CsMg3ZnPAs2 (Pmm2)

The starting structure is a calculated one from the Open Quantum Materials Database.

Method
Our DFT code relaxed the cell in r2SCAN, with our DFT code's soft PAW datasets, plane waves to 500 eV, Gaussian smearing of 0.02 eV. That geometry also served for the hybrid HSE06 (our DFT code). A copy was also relaxed with PBEsol (our DFT code).

Computing times, on virtual CPUs of a shared AMD EPYC server
Method | k-points | One run
r2SCAN (our DFT code) | 7×6×3 | 79 s on 1 CPU
PBEsol (our DFT code) | 7×6×3 | 37 s on 1 CPU
LAK (VASP) | 7×6×3 | not given
SCAN0 (VASP) | 4×4×2 | not given
HSE06 (our DFT code) | 4×4×2 | 2.5 min on 1 CPU
One run is the wall time to compute the 8-atom cell from scratch, at fixed geometry with those k-points, plus any analysis of its bands, orbitals and charges, which differs between methods.

The formation energy's elemental references include orthorhombic P.

Structure
data_CsMg3ZnPAs2
_symmetry_space_group_name_H-M 'Pmm2'
_symmetry_Int_Tables_number 25
_cell_length_a 4.279
_cell_length_b 4.432
_cell_length_c 10.687
_cell_angle_alpha 90
_cell_angle_beta 90
_cell_angle_gamma 90
loop_
_atom_site_label
_atom_site_fract_x
_atom_site_fract_y
_atom_site_fract_z
Mg1 0 0.5 0.3547
Mg2 0.5 0 0.3439
Mg3 0.5 0 0.6462
P1 0 0 0.4996
Zn1 0 0.5 0.6552
As1 0.5 0.5 0.2195
As2 0.5 0.5 0.7747
Cs1 0 0 0.9997

Stability
At 0 K, r2SCAN finds a vibration that is very soft or unstable, though PBEsol in the program VASP finds no imaginary vibration at the zone centre.

Properties
Band gap (eV): r2SCAN gives 1.48, HSE06 gives 1.79, PBEsol gives 0.99
Formation energy (eV/atom): r2SCAN gives −0.729, PBEsol gives −0.570
Volume per atom (Å³): r2SCAN gives 25.33, PBEsol gives 24.59
Harmonic-mean electron mass (m_e): r2SCAN gives 0.291, PBEsol gives 0.278

In r2SCAN the gap is direct; the valence edge is mainly As p. SCAN0 typically makes a semiconductor's gap 0.7 eV too wide. The hybrid SCAN0 in the program VASP disagrees on the band gap, giving 2.66 eV.